Relaxed structures: Na9Sn4

Biaxial strain was applied to Na9Sn4 in the (001) plane. Positive strain is tensile. The atoms and the rest of the lattice relaxed, so that the only stress is the imposed one.

Na9Sn4 (Cmcm), relaxed in r2SCAN:
{"group": "Cmcm", "cell": {"a": 5.388, "b": 9.343, "c": 28.876}, "sites": [["Na", "4c", 0, 0.1649, 0.25], ["Na", "8f", 0, 0.1653, 0.1334], ["Na", "8f", 0, 0.1664, 0.0178], ["Na", "8f", 0, 0.1675, 0.5927], ["Na", "8f", 0, 0.4984, 0.1798], ["Sn", "8f", 0, 0.1684, 0.7014], ["Sn", "8f", 0, 0.4996, 0.0512]]}

Na9Sn4 (Cmcm), relaxed in PBEsol:
{"group": "Cmcm", "cell": {"a": 5.367, "b": 9.311, "c": 28.902}, "sites": [["Na", "4c", 0, 0.1645, 0.25], ["Na", "8f", 0, 0.165, 0.1339], ["Na", "8f", 0, 0.1664, 0.0185], ["Na", "8f", 0, 0.1677, 0.5924], ["Na", "8f", 0, 0.4981, 0.1799], ["Sn", "8f", 0, 0.1688, 0.7014], ["Sn", "8f", 0, 0.4996, 0.0511]]}

Na9Sn4 (Cmcm), +1% biaxial strain in the (001) plane, relaxed in r2SCAN:
{"group": "Cmcm", "cell": {"a": 5.442, "b": 9.436, "c": 28.848}, "sites": [["Na", "4c", 0, 0.1649, 0.25], ["Na", "8f", 0, 0.1652, 0.1336], ["Na", "8f", 0, 0.1664, 0.0182], ["Na", "8f", 0, 0.1676, 0.5927], ["Na", "8f", 0, 0.4984, 0.1794], ["Sn", "8f", 0, 0.1684, 0.7013], ["Sn", "8f", 0, 0.4996, 0.0513]]}

Na9Sn4 (Cmcm), +1% biaxial strain in the (001) plane, relaxed in PBEsol:
{"group": "Cmcm", "cell": {"a": 5.421, "b": 9.404, "c": 28.86}, "sites": [["Na", "4c", 0, 0.1646, 0.25], ["Na", "8f", 0, 0.1651, 0.1341], ["Na", "8f", 0, 0.1664, 0.0189], ["Na", "8f", 0, 0.1676, 0.5924], ["Na", "8f", 0, 0.4982, 0.1796], ["Sn", "8f", 0, 0.1686, 0.7014], ["Sn", "8f", 0, 0.4996, 0.0512]]}

Na9Sn4 (Cmcm), +2% biaxial strain in the (001) plane, relaxed in r2SCAN:
{"group": "Cmcm", "cell": {"a": 5.496, "b": 9.53, "c": 28.825}, "sites": [["Na", "4c", 0, 0.1649, 0.25], ["Na", "8f", 0, 0.1652, 0.1337], ["Na", "8f", 0, 0.1664, 0.0185], ["Na", "8f", 0, 0.1676, 0.5927], ["Na", "8f", 0, 0.4984, 0.179], ["Sn", "8f", 0, 0.1684, 0.7013], ["Sn", "8f", 0, 0.4996, 0.0513]]}

Na9Sn4 (Cmcm), +2% biaxial strain in the (001) plane, relaxed in PBEsol:
{"group": "Cmcm", "cell": {"a": 5.474, "b": 9.497, "c": 28.823}, "sites": [["Na", "4c", 0, 0.1646, 0.25], ["Na", "8f", 0, 0.165, 0.1343], ["Na", "8f", 0, 0.1664, 0.0192], ["Na", "8f", 0, 0.1677, 0.5924], ["Na", "8f", 0, 0.4982, 0.1793], ["Sn", "8f", 0, 0.1687, 0.7013], ["Sn", "8f", 0, 0.4996, 0.0513]]}

Na9Sn4 (Cmcm), +3% biaxial strain in the (001) plane, relaxed in r2SCAN:
{"group": "Cmcm", "cell": {"a": 5.55, "b": 9.623, "c": 28.807}, "sites": [["Na", "4c", 0, 0.1649, 0.25], ["Na", "8f", 0, 0.1651, 0.1339], ["Na", "8f", 0, 0.1664, 0.0188], ["Na", "8f", 0, 0.1677, 0.5928], ["Na", "8f", 0, 0.4984, 0.1785], ["Sn", "8f", 0, 0.1684, 0.7013], ["Sn", "8f", 0, 0.4996, 0.0513]]}

Na9Sn4 (Cmcm), +3% biaxial strain in the (001) plane, relaxed in PBEsol:
{"group": "Cmcm", "cell": {"a": 5.528, "b": 9.59, "c": 28.792}, "sites": [["Na", "4c", 0, 0.1646, 0.25], ["Na", "8f", 0, 0.165, 0.1344], ["Na", "8f", 0, 0.1664, 0.0195], ["Na", "8f", 0, 0.1677, 0.5925], ["Na", "8f", 0, 0.4981, 0.1789], ["Sn", "8f", 0, 0.1687, 0.7012], ["Sn", "8f", 0, 0.4995, 0.0513]]}

Na9Sn4 (Cmcm), +3% biaxial strain in the (001) plane, other dimensions held, relaxed in r2SCAN:
{"group": "Cmcm", "cell": {"a": 5.55, "b": 9.623, "c": 28.878}, "sites": [["Na", "4c", 0, 0.1649, 0.25], ["Na", "8f", 0, 0.1651, 0.134], ["Na", "8f", 0, 0.1664, 0.0188], ["Na", "8f", 0, 0.1676, 0.5928], ["Na", "8f", 0, 0.4984, 0.1787], ["Sn", "8f", 0, 0.1684, 0.7013], ["Sn", "8f", 0, 0.4996, 0.0512]]}

Na9Sn4 (Cmcm), +3% biaxial strain in the (001) plane, other dimensions held, relaxed in PBEsol:
{"group": "Cmcm", "cell": {"a": 5.528, "b": 9.59, "c": 28.902}, "sites": [["Na", "4c", 0, 0.1646, 0.25], ["Na", "8f", 0, 0.165, 0.1346], ["Na", "8f", 0, 0.1664, 0.0195], ["Na", "8f", 0, 0.1677, 0.5925], ["Na", "8f", 0, 0.4981, 0.1791], ["Sn", "8f", 0, 0.1687, 0.7014], ["Sn", "8f", 0, 0.4995, 0.0511]]}
